Crystal record: Sn2Ge3Te5 (Immm)

The starting structure is that of GeTe (Fm-3m), with 2/5 of the Ge replaced by Sn in one ordered arrangement.

r2SCAN: meta-GGA DFT (VASP), gave the structure
HSE06: hybrid DFT (VASP), at the r2SCAN geometry
PBEsol: plane-wave DFT (VASP), relaxed for itself
PET-OMAD-S: machine-learned potential, relaxed for itself

Computing times, on virtual CPUs of a shared Intel Xeon server
Method | k-points | One run
r2SCAN (VASP) | 6×6×6 | 3.6 min on 4 CPUs
PBEsol (VASP) | 6×6×6 | 3.4 min on 2 CPUs
revTPSS (VASP) | 6×6×6 | 6.7 min on 1 CPU
MS-B86bl (VASP) | 6×6×6 | 2.7 min on 6 CPUs
HSE06 (VASP) | 4×4×4 | 34 min on 16 CPUs
PET-OMAD-S | n/a | under 1 s on 1 CPU
One run is the wall time to compute the 10-atom cell from scratch, at fixed geometry with those k-points, plus any analysis of its bands, orbitals and charges, which differs between methods. Semilocal runs correct the energies, forces and stresses of HSE06 (VASP) for a coarse k-mesh, and a single run's time leaves them out.

A machine-learned potential finds that this structure, once disturbed, distorts and gains at least 14 meV per atom. Spin-orbit coupling is left out of the properties listed below, though the crystal holds Te. The HSE06 k-mesh is coarse, which can put its gap about 0.1 eV off.

The crystal is orthorhombic, Immm (No. 71), with a = 4.326 Å, b = 6.146 Å, c = 21.734 Å. Its sites are Ge 4i (0, 0, 0.4035), 2a (0, 0, 0); Sn 4i (0, 0, 0.1989); Te 4j (0, 1/2, 0.1927), 4j (1/2, 0, 0.0949), 2d (0, 1/2, 0). Sn has 6 Te at 3.08 to 3.20 Å; Ge has 6 Te at 2.99 to 3.07 Å.

Method | Band gap (eV) | Formation energy (eV/atom) | Volume per atom (Å³)
r2SCAN | 0.04 | −0.090 | 28.89
HSE06 | 0.32 | n/a | n/a
PBEsol | 0.00 | −0.154 | 27.88
PET-OMAD-S | n/a | −0.165 | 27.75

The r2SCAN gap is so narrow that the bands may be crossed or inverted.

At 0 K, PET-OMAD-S finds it unstable, with imaginary vibration at the zone centre (down to 71i cm⁻¹).